Relaxed structures from a DFT study of Al on Mo's site in MoSe2 (P63/mmc)

They can include metastable forms and reference structures, such as a clean host or a free molecule. Learned potentials proposed many of the starting structures, and made any amorphous part.

A periodic cell (MoSe2), relaxed in r2SCAN+rVV10:
{"group": "P2_1/m", "cell": {"a": 3.305, "b": 13.093, "c": 3.305, "beta": 120.0}, "sites": [["Mo", "2e", 0.1654, 0.75, 0.8314], ["Se", "4f", 0.1664, 0.1234, 0.8328]]}

A periodic cell (1 Al, 17 Mo and 36 Se atoms, charge -1, atomic moments summing to 1.7 μB), relaxed in r2SCAN+rVV10:
54
Lattice="9.916 0 0 4.958 8.5875 0 0 0 13.0926" pbc="T T T"
Se 1.685 0.922 1.637
Se 4.97 0.939 1.562
Se 8.256 0.949 1.646
Se 3.277 3.803 1.636
Se 6.62 3.819 1.624
Se 9.906 3.873 1.634
Se 4.963 6.681 1.621
Se 8.287 6.699 1.565
Se 11.559 6.706 1.565
Mo 3.401 1.862 3.27
Mo 6.523 1.893 3.269
Al 9.942 1.935 3.273
Mo 4.949 4.764 3.269
Mo 8.224 4.87 3.269
Mo 11.577 4.88 3.269
Mo 6.668 7.55 3.269
Mo 9.921 7.641 3.269
Mo 13.171 7.563 3.27
Se 1.688 0.921 4.903
Se 8.255 0.947 4.895
Se 3.277 3.804 4.902
Se 6.62 3.819 4.914
Se 9.906 3.872 4.906
Se 4.963 6.68 4.919
Se 4.972 0.937 4.977
Se 8.287 6.697 4.974
Se 11.559 6.704 4.974
Se 3.303 1.907 8.156
Se 6.611 1.907 8.155
Se 9.915 1.908 8.156
Se 4.955 4.769 8.157
Se 8.262 4.769 8.156
Se 11.566 4.769 8.155
Se 6.607 7.633 8.157
Se 9.915 7.635 8.16
Se 13.221 7.635 8.155
Mo 1.657 0.957 9.816
Mo 4.962 0.961 9.817
Mo 8.268 0.958 9.816
Mo 3.307 3.819 9.816
Mo 6.614 3.819 9.816
Mo 9.919 3.821 9.816
Mo 4.961 6.683 9.816
Mo 8.265 6.682 9.816
Mo 11.575 6.682 9.815
Se 3.302 1.906 11.477
Se 6.613 1.906 11.477
Se 9.915 1.907 11.476
Se 4.956 4.768 11.475
Se 8.261 4.768 11.475
Se 11.567 4.769 11.476
Se 6.608 7.634 11.476
Se 9.917 7.632 11.472
Se 13.22 7.634 11.477

A periodic cell (1 Al, 17 Mo and 36 Se atoms, charge +1), relaxed in r2SCAN+rVV10:
54
Lattice="9.916 0 0 4.958 8.5875 0 0 0 13.0926" pbc="T T T"
Se 8.284 6.695 1.523
Se 1.702 0.893 1.632
Se 4.967 0.933 1.572
Se 8.267 0.951 1.637
Se 3.256 3.787 1.639
Se 6.614 3.814 1.614
Se 9.893 3.895 1.629
Se 4.957 6.674 1.612
Se 11.558 6.705 1.57
Mo 3.399 1.844 3.278
Mo 6.535 1.898 3.262
Al 9.963 1.94 3.25
Mo 4.944 4.758 3.27
Mo 8.185 4.906 3.267
Mo 11.564 4.888 3.271
Mo 6.684 7.495 3.266
Mo 9.909 7.631 3.269
Mo 13.182 7.564 3.272
Se 1.697 0.896 4.903
Se 8.28 0.957 4.886
Se 3.256 3.792 4.908
Se 6.618 3.812 4.92
Se 9.891 3.893 4.9
Se 4.959 6.678 4.925
Se 4.979 0.934 4.967
Se 8.284 6.69 5.013
Se 11.556 6.707 4.968
Se 3.304 1.905 8.139
Se 6.61 1.906 8.139
Se 9.917 1.907 8.138
Se 4.953 4.767 8.14
Se 8.261 4.767 8.141
Se 11.568 4.769 8.138
Se 6.608 7.633 8.144
Se 9.918 7.636 8.145
Se 13.221 7.633 8.14
Mo 1.655 0.957 9.797
Mo 4.961 0.96 9.796
Mo 8.269 0.958 9.796
Mo 3.306 3.818 9.795
Mo 6.612 3.817 9.796
Mo 9.919 3.819 9.794
Mo 4.958 6.68 9.795
Mo 8.266 6.682 9.795
Mo 11.575 6.679 9.795
Se 8.262 4.768 11.448
Se 9.92 7.632 11.448
Se 3.304 1.907 11.454
Se 6.611 1.907 11.453
Se 9.916 1.908 11.454
Se 4.954 4.766 11.452
Se 11.567 4.769 11.453
Se 6.607 7.631 11.451
Se 13.22 7.632 11.453

A periodic cell (1 Al, 17 Mo and 36 Se atoms, charge -3), relaxed in r2SCAN+rVV10:
54
Lattice="9.916 0 0 4.958 8.5875 0 0 0 13.0926" pbc="T T T"
Se 1.659 0.938 1.639
Se 4.966 0.943 1.555
Se 8.26 0.952 1.642
Se 3.288 3.806 1.622
Se 6.612 3.821 1.611
Se 9.909 3.843 1.631
Se 4.963 6.673 1.615
Se 8.277 6.691 1.585
Se 11.564 6.697 1.561
Mo 3.391 1.871 3.262
Mo 6.516 1.901 3.259
Al 9.928 1.918 3.263
Mo 4.953 4.765 3.261
Mo 8.24 4.838 3.258
Mo 11.577 4.859 3.259
Mo 6.653 7.573 3.263
Mo 9.924 7.639 3.261
Mo 13.175 7.554 3.263
Se 1.665 0.935 4.887
Se 8.263 0.949 4.877
Se 3.287 3.808 4.899
Se 6.614 3.821 4.905
Se 9.908 3.833 4.884
Se 4.962 6.671 4.913
Se 8.278 6.688 4.937
Se 4.969 0.942 4.967
Se 11.563 6.694 4.961
Se 3.304 1.907 8.137
Se 6.615 1.905 8.138
Se 9.917 1.91 8.14
Se 4.957 4.77 8.136
Se 8.263 4.769 8.139
Se 11.567 4.768 8.138
Se 6.608 7.63 8.138
Se 9.917 7.634 8.143
Se 13.223 7.636 8.136
Mo 1.657 0.953 9.801
Mo 4.961 0.961 9.803
Mo 8.267 0.956 9.803
Mo 3.308 3.818 9.803
Mo 6.612 3.816 9.802
Mo 9.917 3.823 9.805
Mo 4.959 6.681 9.803
Mo 8.263 6.68 9.803
Mo 11.575 6.679 9.802
Se 3.303 1.906 11.468
Se 6.615 1.906 11.47
Se 9.918 1.907 11.466
Se 4.958 4.769 11.469
Se 8.259 4.769 11.467
Se 11.569 4.769 11.467
Se 6.609 7.633 11.467
Se 9.918 7.633 11.463
Se 13.222 7.636 11.467

A periodic cell (1 Al, 17 Mo and 36 Se atoms, charge -2, atomic moments summing to 0.9 μB), relaxed in r2SCAN+rVV10:
54
Lattice="9.916 0 0 4.958 8.5875 0 0 0 13.0926" pbc="T T T"
Se 1.671 0.918 1.637
Se 4.951 0.949 1.59
Se 3.302 3.823 1.626
Se 6.612 3.821 1.627
Se 9.896 3.849 1.637
Se 4.958 6.699 1.638
Se 8.29 6.69 1.573
Se 11.55 6.682 1.583
Se 8.245 0.944 1.666
Mo 3.364 1.909 3.273
Mo 6.517 1.907 3.281
Al 9.944 1.93 3.272
Mo 4.955 4.777 3.278
Mo 11.587 4.832 3.273
Mo 8.231 4.858 3.271
Mo 6.689 7.562 3.274
Mo 9.907 7.625 3.275
Mo 13.147 7.558 3.283
Se 1.667 0.919 4.9
Se 8.242 0.94 4.899
Se 3.297 3.82 4.923
Se 6.617 3.826 4.923
Se 9.893 3.838 4.901
Se 4.964 6.699 4.919
Se 4.942 0.947 4.963
Se 8.288 6.687 4.973
Se 11.543 6.673 4.971
Se 3.302 1.908 8.149
Se 6.612 1.906 8.147
Se 11.566 4.768 8.149
Se 13.221 7.636 8.147
Se 9.915 1.909 8.15
Se 4.956 4.771 8.15
Se 8.264 4.769 8.15
Se 6.608 7.634 8.151
Se 9.915 7.636 8.154
Mo 1.658 0.957 9.812
Mo 4.962 0.962 9.813
Mo 8.266 0.958 9.811
Mo 3.307 3.819 9.813
Mo 6.614 3.818 9.811
Mo 9.919 3.822 9.814
Mo 4.96 6.684 9.812
Mo 8.265 6.682 9.813
Mo 11.576 6.681 9.811
Se 3.302 1.907 11.476
Se 6.613 1.906 11.476
Se 9.915 1.906 11.474
Se 4.957 4.77 11.473
Se 8.26 4.768 11.474
Se 11.568 4.77 11.475
Se 6.609 7.635 11.475
Se 9.918 7.633 11.471
Se 13.22 7.637 11.475

A periodic cell (1 Al, 37 Mo and 76 Se atoms, charge -1, atomic moments summing to 1.8 μB), relaxed in r2SCAN+rVV10:
114
Lattice="-11.5687 -8.5875 0 -13.2214 5.725 0 -6.6107 0 -13.0926" pbc="T T T"
Se -24.784 -4.781 -11.478
Se -21.473 -4.786 -11.464
Se -14.907 -4.792 -11.455
Se -26.407 -1.937 -11.503
Se -23.132 -1.916 -11.48
Se -19.842 -1.862 -11.499
Se -16.529 -1.854 -11.508
Se -13.239 -1.924 -11.479
Se -9.947 -1.933 -11.488
Se -24.811 0.938 -11.483
Se -11.606 0.93 -11.496
Se -21.506 0.96 -11.481
Se -18.187 0.97 -11.476
Se -14.876 0.956 -11.484
Se -19.844 3.804 -11.484
Se -16.516 3.8 -11.492
Se -16.506 -7.653 -11.447
Se -18.179 -4.718 -11.443
Se -8.291 0.932 -11.447
Al -18.179 -6.686 -9.819
Mo -14.784 -6.737 -9.819
Mo -26.437 -3.827 -9.82
Mo -23.135 -3.824 -9.82
Mo -13.234 -3.83 -9.819
Mo -19.866 -3.714 -9.82
Mo -16.519 -3.693 -9.82
Mo -24.787 -0.971 -9.82
Mo -11.591 -0.966 -9.82
Mo -8.295 -1.033 -9.82
Mo -21.49 -0.941 -9.82
Mo -18.181 -0.938 -9.82
Mo -14.883 -0.944 -9.82
Mo -23.171 1.895 -9.82
Mo -19.851 1.907 -9.82
Mo -16.516 1.911 -9.82
Mo -13.229 1.897 -9.819
Mo -9.999 1.867 -9.82
Mo -18.169 4.683 -9.82
Se -16.505 -7.654 -8.191
Se -21.473 -4.786 -8.176
Se -14.907 -4.792 -8.184
Se -11.59 -4.787 -8.156
Se -18.179 -4.719 -8.197
Se -23.132 -1.916 -8.16
Se -13.239 -1.924 -8.16
Se -9.947 -1.934 -8.152
Se -8.292 0.933 -8.192
Se -21.506 0.96 -8.158
Se -18.187 0.97 -8.164
Se -14.876 0.956 -8.155
Se -19.844 3.804 -8.156
Se -13.216 3.807 -8.161
Se -26.407 -1.937 -8.136
Se -19.842 -1.862 -8.14
Se -16.529 -1.854 -8.132
Se -11.606 0.931 -8.143
Se -16.516 3.8 -8.147
Se -18.177 -6.678 -4.938
Se -14.872 -6.679 -4.935
Se -11.568 -6.678 -4.93
Se -23.137 -3.815 -4.932
Se -19.832 -3.816 -4.936
Se -16.525 -3.817 -4.936
Se -13.221 -3.818 -4.933
Se -9.916 -3.817 -4.932
Se -21.485 -0.954 -4.931
Se -18.179 -0.953 -4.932
Se -14.872 -0.954 -4.932
Se -11.567 -0.954 -4.933
Se -8.262 -0.953 -4.936
Se -4.957 -0.953 -4.935
Se -19.832 1.908 -4.933
Se -16.527 1.91 -4.932
Se -13.221 1.911 -4.932
Se -9.915 1.91 -4.936
Se -14.873 4.773 -4.931
Mo -13.221 -7.632 -3.271
Mo -21.485 -4.77 -3.273
Mo -18.178 -4.77 -3.276
Mo -14.873 -4.771 -3.273
Mo -11.568 -4.77 -3.27
Mo -8.263 -4.771 -3.272
Mo -23.137 -1.908 -3.27
Mo -19.832 -1.908 -3.273
Mo -16.526 -1.909 -3.274
Mo -13.22 -1.909 -3.273
Mo -9.914 -1.908 -3.274
Mo -6.609 -1.908 -3.274
Mo -18.179 0.955 -3.272
Mo -14.873 0.955 -3.273
Mo -11.567 0.955 -3.274
Mo -8.262 0.955 -3.276
Mo -4.956 0.955 -3.275
Mo -16.526 3.818 -3.272
Mo -13.221 3.818 -3.272
Se -14.874 -6.679 -1.611
Se -11.568 -6.678 -1.609
Se -23.137 -3.815 -1.61
Se -19.831 -3.817 -1.614
Se -16.526 -3.817 -1.614
Se -13.221 -3.817 -1.61
Se -9.915 -3.815 -1.61
Se -6.611 -3.816 -1.612
Se -21.484 -0.954 -1.61
Se -18.178 -0.954 -1.614
Se -14.873 -0.954 -1.614
Se -11.567 -0.953 -1.615
Se -8.261 -0.952 -1.615
Se -4.958 -0.952 -1.613
Se -16.526 1.909 -1.613
Se -13.22 1.909 -1.613
Se -9.915 1.909 -1.615
Se -6.61 1.91 -1.616
Se -14.874 4.773 -1.61

A periodic cell (38 Mo and 76 Se atoms), relaxed in r2SCAN+rVV10:
114
Lattice="-11.5687 -8.5875 0 -13.2214 5.725 0 -6.6107 0 -13.0926" pbc="T T T"
Se -16.527 -7.634 -11.479
Se -24.79 -4.772 -11.48
Se -21.485 -4.772 -11.48
Se -18.179 -4.772 -11.48
Se -14.874 -4.772 -11.48
Se -26.443 -1.909 -11.48
Se -23.138 -1.909 -11.48
Se -19.832 -1.909 -11.48
Se -16.527 -1.909 -11.479
Se -13.222 -1.909 -11.48
Se -9.917 -1.909 -11.479
Se -24.79 0.953 -11.48
Se -21.485 0.953 -11.479
Se -18.18 0.953 -11.48
Se -14.874 0.953 -11.48
Se -11.569 0.953 -11.48
Se -8.263 0.953 -11.48
Se -19.832 3.816 -11.479
Se -16.527 3.816 -11.479
Mo -18.179 -6.68 -9.819
Mo -14.874 -6.679 -9.82
Mo -26.443 -3.817 -9.82
Mo -23.137 -3.817 -9.82
Mo -19.832 -3.817 -9.82
Mo -16.526 -3.817 -9.819
Mo -13.221 -3.817 -9.819
Mo -24.79 -0.955 -9.82
Mo -21.485 -0.955 -9.82
Mo -18.179 -0.954 -9.82
Mo -14.874 -0.955 -9.819
Mo -11.569 -0.954 -9.819
Mo -8.263 -0.954 -9.82
Mo -23.137 1.908 -9.819
Mo -19.832 1.908 -9.819
Mo -16.526 1.908 -9.819
Mo -13.221 1.908 -9.82
Mo -9.916 1.908 -9.82
Mo -18.179 4.771 -9.819
Se -16.527 -7.634 -8.16
Se -21.485 -4.772 -8.16
Se -18.179 -4.771 -8.16
Se -14.874 -4.772 -8.159
Se -11.569 -4.772 -8.16
Se -26.443 -1.909 -8.16
Se -23.137 -1.909 -8.16
Se -19.832 -1.909 -8.16
Se -16.527 -1.909 -8.16
Se -13.221 -1.909 -8.159
Se -9.916 -1.909 -8.16
Se -21.485 0.953 -8.16
Se -18.179 0.953 -8.16
Se -14.874 0.953 -8.16
Se -11.569 0.953 -8.16
Se -8.263 0.953 -8.159
Se -19.832 3.816 -8.16
Se -16.527 3.816 -8.16
Se -13.221 3.816 -8.16
Se -18.179 -6.679 -4.933
Se -14.874 -6.678 -4.933
Se -11.569 -6.679 -4.933
Se -23.137 -3.816 -4.933
Se -19.832 -3.816 -4.933
Se -16.527 -3.816 -4.933
Se -13.221 -3.816 -4.933
Se -9.916 -3.816 -4.933
Se -21.485 -0.953 -4.933
Se -18.179 -0.953 -4.933
Se -14.874 -0.953 -4.933
Se -11.569 -0.953 -4.933
Se -8.263 -0.953 -4.933
Se -4.958 -0.953 -4.933
Se -19.832 1.909 -4.933
Se -16.527 1.909 -4.933
Se -13.221 1.909 -4.933
Se -9.916 1.909 -4.933
Se -14.874 4.771 -4.933
Mo -13.222 -7.633 -3.273
Mo -21.485 -4.771 -3.273
Mo -18.18 -4.771 -3.273
Mo -14.874 -4.771 -3.273
Mo -11.569 -4.771 -3.273
Mo -8.264 -4.771 -3.273
Mo -23.138 -1.908 -3.273
Mo -19.832 -1.908 -3.273
Mo -16.527 -1.908 -3.273
Mo -13.222 -1.908 -3.273
Mo -9.916 -1.908 -3.273
Mo -6.611 -1.908 -3.273
Mo -18.18 0.955 -3.273
Mo -14.874 0.955 -3.273
Mo -11.569 0.955 -3.273
Mo -8.264 0.955 -3.273
Mo -4.958 0.955 -3.273
Mo -16.527 3.817 -3.273
Mo -13.222 3.817 -3.273
Se -14.874 -6.678 -1.613
Se -11.568 -6.678 -1.613
Se -23.137 -3.816 -1.613
Se -19.832 -3.816 -1.613
Se -16.527 -3.816 -1.613
Se -13.221 -3.816 -1.613
Se -9.916 -3.816 -1.613
Se -6.61 -3.816 -1.613
Se -21.484 -0.953 -1.613
Se -18.179 -0.953 -1.613
Se -14.874 -0.953 -1.613
Se -11.568 -0.953 -1.613
Se -8.263 -0.953 -1.613
Se -4.958 -0.953 -1.613
Se -16.526 1.909 -1.613
Se -13.221 1.909 -1.613
Se -9.916 1.909 -1.613
Se -6.61 1.909 -1.613
Se -14.874 4.772 -1.613

A periodic cell (1 Al, 37 Mo and 76 Se atoms, charge +1), relaxed in r2SCAN+rVV10:
114
Lattice="-11.5687 -8.5875 0 -13.2214 5.725 0 -6.6107 0 -13.0926" pbc="T T T"
Se -24.781 -4.778 -11.472
Se -21.477 -4.767 -11.473
Se -26.387 -1.935 -11.494
Se -23.128 -1.91 -11.465
Se -19.835 -1.873 -11.479
Se -13.229 -1.923 -11.472
Se -9.936 -1.93 -11.47
Se -16.52 -1.845 -11.499
Se -24.805 0.949 -11.472
Se -11.588 0.946 -11.475
Se -21.496 0.957 -11.477
Se -18.189 0.971 -11.465
Se -14.87 0.955 -11.468
Se -19.83 3.819 -11.473
Se -16.504 3.796 -11.482
Se -16.463 -7.657 -11.446
Se -14.916 -4.795 -11.434
Se -18.165 -4.699 -11.447
Se -8.271 0.947 -11.446
Mo -14.757 -6.755 -9.804
Al -18.145 -6.658 -9.822
Mo -26.43 -3.822 -9.807
Mo -23.131 -3.829 -9.808
Mo -13.231 -3.823 -9.806
Mo -19.889 -3.745 -9.809
Mo -16.535 -3.674 -9.804
Mo -24.784 -0.955 -9.807
Mo -14.87 -0.954 -9.807
Mo -11.583 -0.961 -9.809
Mo -8.294 -0.99 -9.81
Mo -21.481 -0.938 -9.808
Mo -18.17 -0.938 -9.807
Mo -23.147 1.889 -9.808
Mo -19.854 1.919 -9.809
Mo -16.521 1.91 -9.807
Mo -13.223 1.91 -9.808
Mo -9.96 1.902 -9.81
Mo -18.15 4.681 -9.809
Se -16.467 -7.655 -8.173
Se -14.915 -4.795 -8.175
Se -18.166 -4.704 -8.174
Se -23.127 -1.911 -8.15
Se -18.19 0.972 -8.15
Se -8.264 0.951 -8.182
Se -21.476 -4.768 -8.145
Se -11.581 -4.775 -8.142
Se -26.385 -1.936 -8.118
Se -19.836 -1.874 -8.137
Se -13.227 -1.921 -8.143
Se -9.935 -1.929 -8.148
Se -16.52 -1.843 -8.114
Se -11.586 0.946 -8.143
Se -21.495 0.958 -8.139
Se -14.869 0.956 -8.147
Se -19.831 3.82 -8.146
Se -16.505 3.796 -8.134
Se -13.211 3.809 -8.144
Se -18.177 -6.679 -4.928
Se -14.872 -6.68 -4.927
Se -11.567 -6.678 -4.923
Se -23.136 -3.816 -4.925
Se -19.831 -3.816 -4.927
Se -16.526 -3.815 -4.928
Se -13.222 -3.818 -4.926
Se -9.915 -3.816 -4.925
Se -21.485 -0.954 -4.925
Se -18.179 -0.954 -4.925
Se -14.873 -0.954 -4.925
Se -11.566 -0.953 -4.927
Se -8.262 -0.952 -4.927
Se -4.957 -0.954 -4.925
Se -19.832 1.91 -4.924
Se -16.527 1.909 -4.925
Se -13.22 1.909 -4.925
Se -9.914 1.908 -4.928
Se -14.874 4.772 -4.923
Mo -13.221 -7.632 -3.265
Mo -21.484 -4.771 -3.268
Mo -18.178 -4.77 -3.269
Mo -14.874 -4.771 -3.268
Mo -11.568 -4.77 -3.266
Mo -8.264 -4.77 -3.266
Mo -23.136 -1.907 -3.265
Mo -19.832 -1.908 -3.267
Mo -16.526 -1.908 -3.267
Mo -13.221 -1.909 -3.269
Mo -9.915 -1.907 -3.268
Mo -6.61 -1.907 -3.265
Mo -18.179 0.955 -3.266
Mo -14.874 0.955 -3.268
Mo -11.567 0.955 -3.268
Mo -8.262 0.956 -3.268
Mo -4.956 0.954 -3.268
Mo -16.526 3.818 -3.266
Mo -13.221 3.817 -3.267
Se -14.873 -6.679 -1.607
Se -11.567 -6.677 -1.606
Se -23.136 -3.816 -1.608
Se -19.832 -3.817 -1.61
Se -16.525 -3.817 -1.61
Se -13.221 -3.816 -1.608
Se -9.916 -3.815 -1.607
Se -6.612 -3.817 -1.607
Se -21.483 -0.954 -1.606
Se -18.179 -0.954 -1.609
Se -14.873 -0.955 -1.609
Se -11.568 -0.954 -1.61
Se -8.262 -0.953 -1.609
Se -4.956 -0.953 -1.607
Se -16.526 1.908 -1.608
Se -13.221 1.91 -1.609
Se -9.915 1.909 -1.609
Se -6.609 1.91 -1.61
Se -14.874 4.772 -1.607

A periodic cell (1 Al, 37 Mo and 76 Se atoms, atomic moments summing to 0.9 μB), relaxed in r2SCAN+rVV10:
114
Lattice="-11.5687 -8.5875 0 -13.2214 5.725 0 -6.6107 0 -13.0926" pbc="T T T"
Se -24.795 -4.782 -11.473
Se -21.495 -4.782 -11.464
Se -14.903 -4.786 -11.46
Se -26.419 -1.935 -11.493
Se -23.145 -1.914 -11.476
Se -19.854 -1.87 -11.491
Se -16.54 -1.874 -11.495
Se -13.247 -1.922 -11.473
Se -9.969 -1.94 -11.491
Se -24.814 0.938 -11.476
Se -14.889 0.947 -11.477
Se -11.62 0.933 -11.491
Se -21.51 0.958 -11.477
Se -18.2 0.961 -11.472
Se -19.853 3.823 -11.461
Se -16.511 3.784 -11.495
Se -16.503 -7.666 -11.448
Se -18.199 -4.73 -11.447
Se -8.313 0.928 -11.439
Al -18.184 -6.678 -9.815
Mo -14.796 -6.717 -9.815
Mo -26.451 -3.833 -9.814
Mo -23.15 -3.821 -9.813
Mo -13.241 -3.828 -9.814
Mo -19.882 -3.732 -9.815
Mo -16.525 -3.725 -9.815
Mo -24.797 -0.968 -9.813
Mo -14.893 -0.953 -9.813
Mo -11.598 -0.966 -9.813
Mo -8.353 -1.028 -9.811
Mo -21.503 -0.942 -9.813
Mo -18.194 -0.949 -9.814
Mo -23.171 1.894 -9.813
Mo -19.858 1.905 -9.813
Mo -16.534 1.898 -9.814
Mo -13.244 1.895 -9.813
Mo -10.023 1.884 -9.812
Mo -18.129 4.69 -9.815
Se -16.507 -7.665 -8.186
Se -21.494 -4.78 -8.163
Se -14.904 -4.787 -8.17
Se -11.594 -4.787 -8.151
Se -18.199 -4.735 -8.186
Se -23.144 -1.914 -8.151
Se -13.248 -1.923 -8.153
Se -8.316 0.926 -8.181
Se -18.2 0.961 -8.155
Se -19.851 3.823 -8.166
Se -13.227 3.806 -8.154
Se -26.421 -1.934 -8.135
Se -19.853 -1.871 -8.138
Se -16.54 -1.876 -8.133
Se -9.969 -1.941 -8.134
Se -14.89 0.947 -8.149
Se -11.621 0.933 -8.135
Se -21.509 0.958 -8.15
Se -16.512 3.786 -8.133
Se -18.178 -6.679 -4.933
Se -14.873 -6.679 -4.93
Se -11.568 -6.678 -4.927
Se -23.137 -3.816 -4.929
Se -19.832 -3.816 -4.931
Se -16.525 -3.817 -4.931
Se -13.221 -3.818 -4.928
Se -9.916 -3.817 -4.929
Se -21.485 -0.954 -4.929
Se -18.178 -0.954 -4.929
Se -14.873 -0.954 -4.928
Se -11.568 -0.954 -4.929
Se -8.262 -0.953 -4.933
Se -4.957 -0.953 -4.931
Se -19.831 1.91 -4.93
Se -16.526 1.909 -4.929
Se -13.221 1.91 -4.929
Se -9.915 1.909 -4.932
Se -14.874 4.773 -4.928
Mo -13.221 -7.632 -3.268
Mo -21.484 -4.769 -3.27
Mo -18.178 -4.77 -3.272
Mo -14.873 -4.771 -3.27
Mo -11.567 -4.77 -3.268
Mo -8.262 -4.77 -3.271
Mo -23.136 -1.908 -3.268
Mo -19.831 -1.907 -3.271
Mo -16.525 -1.909 -3.27
Mo -13.22 -1.909 -3.269
Mo -9.914 -1.907 -3.271
Mo -6.61 -1.907 -3.272
Mo -18.178 0.955 -3.271
Mo -14.873 0.955 -3.27
Mo -11.568 0.956 -3.271
Mo -8.262 0.955 -3.273
Mo -4.956 0.955 -3.272
Mo -16.526 3.818 -3.27
Mo -13.22 3.819 -3.27
Se -14.874 -6.679 -1.609
Se -11.567 -6.678 -1.608
Se -23.137 -3.816 -1.609
Se -19.831 -3.816 -1.613
Se -16.526 -3.817 -1.611
Se -13.22 -3.817 -1.608
Se -9.914 -3.816 -1.61
Se -6.61 -3.816 -1.612
Se -21.484 -0.953 -1.61
Se -18.179 -0.954 -1.612
Se -14.874 -0.954 -1.611
Se -11.567 -0.953 -1.612
Se -8.262 -0.953 -1.613
Se -4.958 -0.953 -1.612
Se -16.526 1.909 -1.612
Se -13.22 1.911 -1.611
Se -9.915 1.909 -1.613
Se -6.61 1.909 -1.613
Se -14.874 4.772 -1.608

A periodic cell (1 Al, 37 Mo and 76 Se atoms, charge -3), relaxed in r2SCAN+rVV10:
114
Lattice="-11.5687 -8.5875 0 -13.2214 5.725 0 -6.6107 0 -13.0926" pbc="T T T"
Se -24.777 -4.781 -11.472
Se -21.476 -4.775 -11.466
Se -14.885 -4.779 -11.465
Se -26.409 -1.929 -11.495
Se -23.12 -1.909 -11.477
Se -19.834 -1.868 -11.495
Se -16.529 -1.873 -11.497
Se -13.238 -1.917 -11.471
Se -9.951 -1.93 -11.494
Se -24.802 0.938 -11.477
Se -11.599 0.936 -11.496
Se -21.495 0.97 -11.477
Se -18.179 0.972 -11.472
Se -14.875 0.954 -11.484
Se -19.835 3.826 -11.465
Se -16.498 3.8 -11.496
Se -16.508 -7.646 -11.432
Se -18.182 -4.744 -11.436
Se -8.285 0.941 -11.432
Al -18.178 -6.676 -9.817
Mo -14.777 -6.691 -9.818
Mo -26.431 -3.826 -9.818
Mo -23.128 -3.818 -9.818
Mo -13.229 -3.828 -9.818
Mo -19.874 -3.728 -9.819
Mo -16.489 -3.728 -9.819
Mo -24.777 -0.977 -9.818
Mo -11.584 -0.962 -9.818
Mo -8.321 -1.035 -9.818
Mo -21.475 -0.931 -9.818
Mo -18.18 -0.938 -9.818
Mo -14.891 -0.939 -9.818
Mo -23.165 1.905 -9.818
Mo -19.839 1.917 -9.818
Mo -16.506 1.913 -9.818
Mo -13.229 1.887 -9.818
Mo -10.013 1.901 -9.818
Mo -18.127 4.692 -9.817
Se -16.505 -7.647 -8.201
Se -21.476 -4.774 -8.171
Se -14.886 -4.779 -8.171
Se -11.581 -4.787 -8.159
Se -18.182 -4.746 -8.204
Se -23.12 -1.909 -8.16
Se -13.239 -1.917 -8.164
Se -8.285 0.941 -8.204
Se -21.495 0.97 -8.159
Se -18.179 0.971 -8.164
Se -14.875 0.954 -8.151
Se -19.835 3.826 -8.17
Se -13.208 3.807 -8.164
Se -26.408 -1.928 -8.141
Se -19.834 -1.869 -8.143
Se -16.53 -1.874 -8.14
Se -9.952 -1.93 -8.142
Se -11.599 0.936 -8.14
Se -16.498 3.8 -8.14
Se -18.177 -6.679 -4.94
Se -14.873 -6.679 -4.936
Se -11.568 -6.678 -4.929
Se -23.138 -3.814 -4.932
Se -19.832 -3.816 -4.938
Se -16.526 -3.818 -4.938
Se -13.22 -3.817 -4.932
Se -9.916 -3.818 -4.931
Se -21.486 -0.954 -4.931
Se -18.18 -0.954 -4.934
Se -14.872 -0.955 -4.932
Se -11.568 -0.955 -4.933
Se -8.263 -0.953 -4.939
Se -4.956 -0.952 -4.938
Se -19.832 1.908 -4.935
Se -16.527 1.909 -4.933
Se -13.221 1.911 -4.932
Se -9.914 1.91 -4.939
Se -14.872 4.773 -4.932
Mo -13.222 -7.632 -3.269
Mo -21.485 -4.769 -3.272
Mo -18.179 -4.77 -3.277
Mo -14.873 -4.771 -3.272
Mo -11.568 -4.77 -3.268
Mo -8.263 -4.771 -3.27
Mo -23.137 -1.908 -3.267
Mo -19.833 -1.909 -3.272
Mo -16.526 -1.91 -3.274
Mo -13.22 -1.91 -3.27
Mo -9.914 -1.908 -3.273
Mo -6.61 -1.908 -3.275
Mo -18.179 0.955 -3.272
Mo -14.873 0.955 -3.272
Mo -11.567 0.955 -3.274
Mo -8.262 0.955 -3.278
Mo -4.956 0.955 -3.275
Mo -16.526 3.819 -3.272
Mo -13.22 3.819 -3.27
Se -14.874 -6.679 -1.609
Se -11.569 -6.679 -1.604
Se -23.136 -3.815 -1.606
Se -19.83 -3.818 -1.613
Se -16.527 -3.818 -1.612
Se -13.221 -3.818 -1.606
Se -9.916 -3.816 -1.606
Se -6.61 -3.815 -1.61
Se -21.484 -0.954 -1.606
Se -18.178 -0.955 -1.612
Se -14.874 -0.955 -1.612
Se -11.567 -0.953 -1.611
Se -8.261 -0.952 -1.615
Se -4.958 -0.953 -1.613
Se -16.526 1.909 -1.612
Se -13.22 1.908 -1.61
Se -9.914 1.908 -1.614
Se -6.61 1.909 -1.616
Se -14.874 4.774 -1.607
